Computed properties of Li2TiCoAs2 (P-4m2)

Li2TiCoAs2 was modelled from Li2MnCoAs2 (P-4m2; itself made from NaFeAs by substitution) by replacing Mn by Ti.

The geometry is from PBE (VASP, 520 eV cutoff) under symmetry constraints. Values from the machine-learned potential PET-OMat-S follow a separate relaxation.

Computing times, on virtual CPUs of a shared server
Method | k-points | One run
PBE (VASP) | 10×10×6 | 2.4 min on 2 CPUs
PET-OMat-S | n/a | under 1 s on 1 CPU
One run is the wall time to compute the 6-atom cell from scratch, at fixed geometry with those k-points, plus any analysis of its bands, orbitals and charges, which differs between methods.

The density of states is a broadened average over interpolated bands, and can be 20% or more from the value at the Fermi level itself. Bulk Li2TiCoAs2 was computed with parallel spins. At its relaxed geometry under PBE, the lower of two antiparallel starts ends within 15 meV per magnetic atom, so the true order is left open.

data_Li2TiCoAs2
_symmetry_space_group_name_H-M 'P-4m2'
_symmetry_Int_Tables_number 115
_cell_length_a 3.821
_cell_length_b 3.821
_cell_length_c 6.598
_cell_angle_alpha 90
_cell_angle_beta 90
_cell_angle_gamma 90
loop_
_atom_site_label
_atom_site_fract_x
_atom_site_fract_y
_atom_site_fract_z
Li1 0 0.5 0.3478
Ti1 0 0 0
Co1 0.5 0.5 0
As1 0.5 0 0.2456

Property | PBE | PET-OMat-S
Formation energy (eV/atom) | −0.664 | −0.655
Spin moment per atom (μB) | 0.12 | n/a
Volume per atom (Å³) | 16.05 | 15.98
Bulk modulus (GPa) | n/a | 58
Density of states at E_F (states/eV per atom) | 0.42 | n/a

It has no band gap in PBE, and the states at the Fermi level are mainly Co d.

At 0 K, PET-OMat-S finds no imaginary vibration in a supercell of 48 atoms.